Relaxed structures: CdZn4Te5

Films of CdZn4Te5 with (100) faces were cut to different thicknesses. Each has the bulk's composition, and bare surfaces. Indices refer to the conventional cell of the ordered crystal (I-4). On the cubic axes of the simpler crystal in which Zn and Cd aren't told apart, (100) is of the type {310}. The in-plane lattice was held at the bulk's, and all atoms relaxed.

CdZn4Te5 (I-4), relaxed in PBEsol:
{"group": "I-4", "cell": {"a": 9.715, "c": 6.153}, "sites": [["Cd", "2d", 0, 0.5, 0.75], ["Te", "2b", 0, 0, 0.5], ["Te", "8g", 0.1054, 0.2915, 0.015], ["Zn", "8g", 0.0996, 0.8036, 0.2497]]}

The (100) surface of CdZn4Te5 (I-4), 4.9 Å film, relaxed in HSE06:
10
Lattice="9.8408 0 0 0 6.2316 0 0 0 17.0509" pbc="T T F"
Te 8.496 0.274 6.37
Te 2.188 3.021 7.328
Zn 6.722 1.376 7.96
Zn 7.567 4.831 8.004
Cd 0 1.627 8.525
Te 4.92 5.854 8.525
Zn 2.274 4.831 9.047
Zn 3.119 1.376 9.091
Te 7.653 3.021 9.723
Te 1.344 0.274 10.681

The (100) surface of CdZn4Te5 (I-4), 4.9 Å film, relaxed in PBEsol:
10
Lattice="9.7151 0 0 0 6.1531 0 0 0 17.0509" pbc="T T F"
Te 8.401 0.266 6.377
Te 2.148 3.002 7.305
Zn 6.676 1.347 8.003
Zn 7.45 4.778 8.012
Cd 0 1.605 8.525
Te 4.858 5.761 8.525
Zn 3.039 1.347 9.048
Zn 2.265 4.778 9.039
Te 7.567 3.002 9.746
Te 1.314 0.266 10.674

The (100) surface of CdZn4Te5 (I-4), 4.9 Å film, relaxed in r2SCAN:
10
Lattice="9.7975 0 0 0 6.2064 0 0 0 17.0509" pbc="T T F"
Te 8.469 0.243 6.371
Te 2.179 3.017 7.314
Zn 6.731 1.367 7.968
Zn 7.505 4.823 8.026
Cd 0 1.62 8.525
Te 4.899 5.859 8.525
Zn 2.292 4.823 9.025
Zn 3.066 1.367 9.083
Te 7.618 3.017 9.737
Te 1.329 0.243 10.679

The (100) surface of CdZn4Te5 (I-4), 9.7 Å film, relaxed in HSE06:
20
Lattice="9.8408 0 0 0 6.2316 0 0 0 21.9088" pbc="T T F"
Te 8.857 6.139 6.114
Te 1.982 3.379 7.232
Zn 3.598 1.58 7.68
Zn 7.374 5.065 7.768
Cd 9.793 1.517 8.115
Te 4.991 6.022 8.706
Te 7.779 3.109 9.471
Zn 2.84 4.443 9.51
Te 1.025 6.157 10.41
Zn 5.874 1.537 10.577
Zn 8.887 4.653 11.332
Te 3.895 3.041 11.499
Zn 2.08 1.328 12.399
Te 6.982 6.224 12.438
Te 9.77 2.906 13.203
Cd 4.968 4.632 13.794
Zn 7.388 1.949 14.141
Zn 1.322 4.696 14.229
Te 2.938 0.263 14.677
Te 5.905 3.023 15.795

The (100) surface of CdZn4Te5 (I-4), 9.7 Å film, relaxed in PBEsol:
20
Lattice="9.7151 0 0 0 6.1531 0 0 0 21.9088" pbc="T T F"
Te 8.906 5.941 6.241
Te 1.883 3.397 7.247
Zn 3.505 1.626 7.795
Zn 7.291 5.022 7.844
Cd 9.692 1.5 8.213
Te 4.929 5.949 8.717
Te 7.658 3.047 9.495
Zn 2.804 4.399 9.49
Te 1.03 6.084 10.445
Zn 5.785 1.492 10.591
Zn 8.788 4.569 11.317
Te 3.828 3.008 11.464
Zn 2.053 1.323 12.419
Te 6.915 6.123 12.414
Te 9.644 2.872 13.192
Cd 4.881 4.577 13.696
Zn 7.282 1.945 14.065
Zn 1.353 4.702 14.114
Te 2.975 0.32 14.661
Te 5.667 2.865 15.668

The (100) surface of CdZn4Te5 (I-4), 9.7 Å film, relaxed in r2SCAN:
20
Lattice="9.7975 0 0 0 6.2064 0 0 0 21.9088" pbc="T T F"
Te 8.816 6.103 6.129
Te 1.974 3.377 7.239
Zn 3.576 1.591 7.731
Zn 7.352 5.05 7.796
Cd 9.76 1.5 8.134
Te 4.973 5.998 8.71
Te 7.74 3.094 9.478
Zn 2.836 4.429 9.509
Te 1.025 6.124 10.42
Zn 5.848 1.524 10.578
Zn 8.848 4.627 11.33
Te 3.873 3.021 11.489
Zn 2.062 1.326 12.4
Te 6.956 6.197 12.43
Te 9.723 2.895 13.199
Cd 4.936 4.603 13.775
Zn 7.344 1.947 14.112
Zn 1.323 4.695 14.177
Te 2.925 0.274 14.67
Te 5.88 3 15.78

The (100) surface of CdZn4Te5 (I-4), 14.6 Å film, relaxed in HSE06:
30
Lattice="9.8408 0 0 0 6.2316 0 0 0 26.7666" pbc="T T F"
Te 8.835 6.169 6.073
Te 1.967 3.395 7.201
Zn 3.601 1.607 7.645
Zn 7.424 5.046 7.756
Cd 9.802 1.502 8.096
Te 5.002 6.031 8.642
Te 7.83 3.125 9.488
Zn 2.822 4.525 9.452
Te 0.982 6.185 10.401
Zn 5.906 1.551 10.495
Te 3.854 2.989 11.367
Zn 8.898 4.64 11.41
Te 7.01 0.044 12.38
Zn 1.883 1.491 12.369
Te 0 3.101 13.383
Cd 4.92 4.674 13.383
Te 2.831 0.044 14.386
Zn 7.957 1.491 14.398
Te 5.987 2.989 15.4
Zn 0.943 4.64 15.356
Zn 3.935 1.551 16.272
Te 8.859 6.185 16.365
Te 2.011 3.125 17.278
Zn 7.019 4.525 17.314
Te 4.839 6.031 18.125
Cd 0.039 1.502 18.671
Zn 2.417 5.046 19.011
Zn 6.24 1.607 19.122
Te 7.873 3.395 19.566
Te 1.006 6.169 20.693

The (100) surface of CdZn4Te5 (I-4), 14.6 Å film, relaxed in PBEsol:
30
Lattice="9.7151 0 0 0 6.1531 0 0 0 26.7666" pbc="T T F"
Te 8.875 5.975 6.211
Te 1.872 3.416 7.262
Zn 3.499 1.641 7.789
Zn 7.336 5.001 7.855
Cd 9.692 1.491 8.206
Te 4.937 5.95 8.674
Te 7.711 3.07 9.545
Zn 2.786 4.477 9.488
Zn 5.808 1.51 10.52
Te 0.975 6.112 10.458
Te 3.794 2.947 11.382
Zn 8.78 4.579 11.427
Te 6.92 0.043 12.385
Zn 1.857 1.48 12.398
Te 0 3.074 13.383
Cd 4.858 4.606 13.383
Te 2.795 0.043 14.381
Zn 7.858 1.48 14.368
Zn 0.935 4.579 15.339
Te 5.921 2.947 15.385
Zn 3.907 1.51 16.247
Te 8.74 6.112 16.309
Te 2.004 3.07 17.222
Zn 6.929 4.477 17.278
Te 4.779 5.95 18.092
Cd 0.023 1.491 18.561
Zn 2.38 5.001 18.912
Zn 6.216 1.641 18.977
Te 7.843 3.416 19.505
Te 0.84 5.975 20.555

The (100) surface of CdZn4Te5 (I-4), 14.6 Å film, relaxed in r2SCAN:
30
Lattice="9.7975 0 0 0 6.2064 0 0 0 26.7666" pbc="T T F"
Te 8.795 6.133 6.098
Te 1.96 3.393 7.22
Zn 3.576 1.613 7.704
Zn 7.404 5.031 7.795
Cd 9.769 1.487 8.123
Te 4.985 6.006 8.653
Te 7.792 3.112 9.508
Zn 2.819 4.509 9.466
Te 0.983 6.152 10.423
Zn 5.876 1.54 10.501
Te 3.833 2.969 11.37
Zn 8.857 4.621 11.42
Te 6.985 0.051 12.381
Zn 1.871 1.487 12.375
Te 0 3.092 13.383
Cd 4.899 4.656 13.383
Te 2.812 0.051 14.385
Zn 7.926 1.487 14.392
Zn 0.941 4.621 15.347
Te 5.964 2.969 15.396
Zn 3.921 1.54 16.265
Te 8.815 6.152 16.344
Te 2.005 3.112 17.258
Zn 6.979 4.509 17.301
Te 4.812 6.006 18.114
Cd 0.029 1.487 18.643
Zn 2.393 5.031 18.971
Zn 6.222 1.613 19.063
Te 7.837 3.393 19.546
Te 1.002 6.133 20.669

The (100) surface of CdZn4Te5 (I-4), 19.4 Å film, relaxed in HSE06:
40
Lattice="9.8408 0 0 0 6.2316 0 0 0 31.6245" pbc="T T F"
Te 8.84 6.181 6.051
Te 1.962 3.403 7.165
Zn 3.596 1.614 7.605
Zn 7.427 5.053 7.728
Cd 9.802 1.513 8.078
Te 4.998 6.037 8.599
Zn 2.818 4.531 9.415
Te 7.829 3.137 9.465
Te 0.988 6.192 10.379
Zn 5.9 1.555 10.452
Te 3.85 2.992 11.326
Zn 8.899 4.656 11.386
Te 6.999 0.058 12.346
Zn 1.9 1.485 12.352
Te 0.011 3.102 13.347
Cd 4.92 4.664 13.346
Zn 7.924 1.548 14.347
Te 2.863 0.057 14.381
Zn 0.983 4.646 15.297
Te 5.949 3.008 15.389
Te 8.812 6.123 16.235
Zn 3.937 1.53 16.327
Te 2.058 3.172 17.244
Zn 6.838 4.664 17.277
Cd 0.001 1.548 18.278
Te 4.91 6.218 18.277
Te 7.763 3.174 19.279
Zn 3.02 4.601 19.272
Zn 5.862 1.541 20.238
Te 1.07 6.108 20.299
Te 3.933 3.076 21.245
Zn 8.861 4.67 21.172
Te 6.932 0.021 22.159
Zn 2.102 1.415 22.21
Te 9.763 2.921 23.026
Cd 4.959 4.629 23.547
Zn 7.334 1.938 23.897
Zn 1.324 4.729 24.019
Te 2.958 0.287 24.46
Te 5.922 3.066 25.573

The (100) surface of CdZn4Te5 (I-4), 19.4 Å film, relaxed in PBEsol:
40
Lattice="9.7151 0 0 0 6.1531 0 0 0 31.6245" pbc="T T F"
Te 8.887 5.985 6.222
Te 1.868 3.423 7.253
Zn 3.496 1.647 7.784
Zn 7.341 5.01 7.858
Cd 9.696 1.503 8.22
Te 4.937 5.956 8.666
Zn 2.785 4.483 9.477
Te 7.712 3.082 9.552
Zn 5.806 1.514 10.512
Te 0.983 6.115 10.467
Te 3.79 2.951 11.368
Zn 8.78 4.593 11.436
Te 6.915 0.059 12.388
Zn 1.875 1.474 12.41
Te 0.007 3.067 13.378
Cd 4.856 4.602 13.368
Te 2.827 0.059 14.405
Zn 7.826 1.529 14.369
Zn 0.969 4.588 15.3
Te 5.873 2.965 15.394
Te 8.699 6.042 16.23
Zn 3.888 1.512 16.324
Te 2.031 3.136 17.219
Zn 6.747 4.606 17.256
Te 4.85 6.144 18.247
Cd 0.002 1.525 18.257
Te 7.658 3.136 19.236
Zn 2.983 4.55 19.215
Zn 5.793 1.516 20.188
Te 1.068 6.028 20.257
Zn 8.766 4.591 21.112
Te 3.875 3.039 21.158
Te 6.861 0.005 22.073
Zn 2.073 1.407 22.148
Te 9.636 2.88 22.959
Cd 4.877 4.579 23.404
Zn 7.232 1.934 23.766
Zn 1.362 4.723 23.841
Te 2.989 0.346 24.371
Te 5.686 2.909 25.403

The (100) surface of CdZn4Te5 (I-4), 19.4 Å film, relaxed in r2SCAN:
40
Lattice="9.7975 0 0 0 6.2064 0 0 0 31.6245" pbc="T T F"
Te 8.802 6.145 6.087
Te 1.954 3.401 7.195
Zn 3.568 1.618 7.676
Zn 7.408 5.039 7.778
Cd 9.768 1.498 8.117
Te 4.981 6.011 8.621
Zn 2.815 4.515 9.438
Te 7.791 3.124 9.496
Te 0.989 6.157 10.412
Zn 5.87 1.544 10.469
Te 3.83 2.973 11.34
Zn 8.857 4.636 11.407
Te 6.975 0.066 12.358
Zn 1.889 1.481 12.369
Te 0.011 3.091 13.358
Cd 4.899 4.646 13.356
Te 2.845 0.064 14.391
Zn 7.893 1.542 14.355
Zn 0.979 4.628 15.297
Te 5.926 2.988 15.396
Te 8.77 6.091 16.229
Zn 3.92 1.525 16.328
Te 2.054 3.167 17.234
Zn 6.803 4.645 17.27
Cd 0 1.543 18.269
Te 4.888 6.194 18.266
Te 7.721 3.169 19.267
Zn 3.01 4.584 19.255
Zn 5.839 1.533 20.217
Te 1.069 6.076 20.285
Te 3.91 3.054 21.213
Zn 8.826 4.647 21.155
Te 6.905 0.021 22.128
Zn 2.084 1.412 22.186
Te 9.715 2.908 23.004
Cd 4.928 4.602 23.508
Zn 7.289 1.936 23.846
Zn 1.33 4.721 23.949
Te 2.945 0.297 24.43
Te 5.894 3.042 25.538
